Relaxed structures: Co5Al4Si

In Co5Al4Si, every Si atom was replaced by Ge, Sn or Pb. Each began in the structure of Co5Al4Si, and the atoms and the lattice relaxed within its symmetry.

Co5Al4Si (P4/mmm), spin-polarized, relaxed in AM05 (VASP):
{"group": "P4/mmm", "cell": {"a": 2.802, "c": 14.075}, "sites": [["Al", "2h", 0.5, 0.5, 0.1012], ["Al", "2h", 0.5, 0.5, 0.3025], ["Co", "1a", 0, 0, 0], ["Co", "2g", 0, 0, 0.2031], ["Co", "2g", 0, 0, 0.4086], ["Si", "1d", 0.5, 0.5, 0.5]]}

Co5Al4Pb (P4/mmm), unstable to distortion according to a learned potential, relaxed in PBEsol (our DFT code):
{"group": "P4/mmm", "cell": {"a": 2.87, "c": 14.989}, "sites": [["Al", "2h", 0.5, 0.5, 0.0933], ["Al", "2h", 0.5, 0.5, 0.2807], ["Co", "1a", 0, 0, 0], ["Co", "2g", 0, 0, 0.186], ["Co", "2g", 0, 0, 0.3725], ["Pb", "1d", 0.5, 0.5, 0.5]]}

Co5Al4Pb (P4/mmm), unstable to distortion according to a learned potential, relaxed in AM05 (VASP):
{"group": "P4/mmm", "cell": {"a": 2.865, "c": 14.986}, "sites": [["Al", "2h", 0.5, 0.5, 0.0934], ["Al", "2h", 0.5, 0.5, 0.281], ["Co", "1a", 0, 0, 0], ["Co", "2g", 0, 0, 0.1863], ["Co", "2g", 0, 0, 0.3736], ["Pb", "1d", 0.5, 0.5, 0.5]]}

Co5Al4Pb (P4/mmm), unstable to distortion according to a learned potential, relaxed in r2SCAN (our DFT code):
{"group": "P4/mmm", "cell": {"a": 2.867, "c": 15.09}, "sites": [["Al", "2h", 0.5, 0.5, 0.0929], ["Al", "2h", 0.5, 0.5, 0.2795], ["Co", "1a", 0, 0, 0], ["Co", "2g", 0, 0, 0.1851], ["Co", "2g", 0, 0, 0.3709], ["Pb", "1d", 0.5, 0.5, 0.5]]}

Co5Al4Pb (P4/mmm), unstable to distortion according to a learned potential, relaxed in HSE06 (our DFT code):
{"group": "P4/mmm", "cell": {"a": 2.85, "c": 15.04}, "sites": [["Al", "2h", 0.5, 0.5, 0.0933], ["Al", "2h", 0.5, 0.5, 0.2805], ["Co", "1a", 0, 0, 0], ["Co", "2g", 0, 0, 0.185], ["Co", "2g", 0, 0, 0.3708], ["Pb", "1d", 0.5, 0.5, 0.5]]}
